Relaxed structures: Mg2CdO3

The amount of F in Mg2CdO3 was varied, by putting it in place of one O atom (site 1 of 2) in cells of 30 and 12 atoms. In each cell the atoms and the lattice relaxed.

F substituting for O (site 1 of 2) in Mg2CdO3 (Immm), 6.67% F, relaxed in PBE (VASP):
30
Lattice="4.6853 2.2703 -4.7923 4.6853 2.2703 4.7923 6.2488 -4.5441 0" pbc="T T T"
Mg 9.362 -0.019 -3.182
Mg 6.238 0.164 -3.189
O 9.352 -2.268 -2.997
O 6.25 2.284 -2.989
O 4.697 -0.039 -1.816
O 7.784 -0.027 -1.826
O 10.934 -0.003 -1.806
Mg 7.872 -2.288 -1.553
Mg 10.933 -2.236 -1.616
Mg 7.809 2.27 -1.616
Cd 9.329 0.011 -0.06
Cd 12.538 -0.016 -0.06
O 6.248 -2.273 -0.014
O 9.398 -2.261 0.009
Cd 3.124 -0.001 -0.03
Cd 6.248 -0.01 -0.014
O 6.23 2.272 0.01
O 9.388 2.268 0.01
O 12.469 2.256 0.009
Mg 7.819 -2.256 1.61
Mg 4.695 2.105 1.603
Mg 7.809 2.27 1.616
O 4.683 -0.015 1.804
O 7.83 -0.007 1.796
F 10.934 -0.003 1.955
O 9.397 -2.248 2.966
O 6.236 2.307 2.977
Mg 6.249 -0.039 3.176
Mg 9.31 0.013 3.239
Cd 10.934 -2.265 4.778

F substituting for O (site 1 of 2) in Mg2CdO3 (Immm), 16.7% F, relaxed in PBE (VASP):
12
Lattice="-1.492 -2.6067 -4.7104 1.4854 2.5289 -4.6718 2.998 -5.15 -0.0345" pbc="T T T"
Mg 1.481 -2.663 -7.877
F 1.5 -4.643 -7.301
O 3.02 -2.237 -6.626
O -0.024 -2.324 -6.5
Mg 0.026 -0.322 -6.153
Cd 1.516 -2.867 -4.786
O 1.462 -5.331 -4.732
O 1.487 -0.077 -4.671
Cd 1.422 2.381 -4.747
Mg -0.013 -0.328 -3.173
O -0.029 -2.366 -2.932
Mg 1.433 -2.829 -1.502
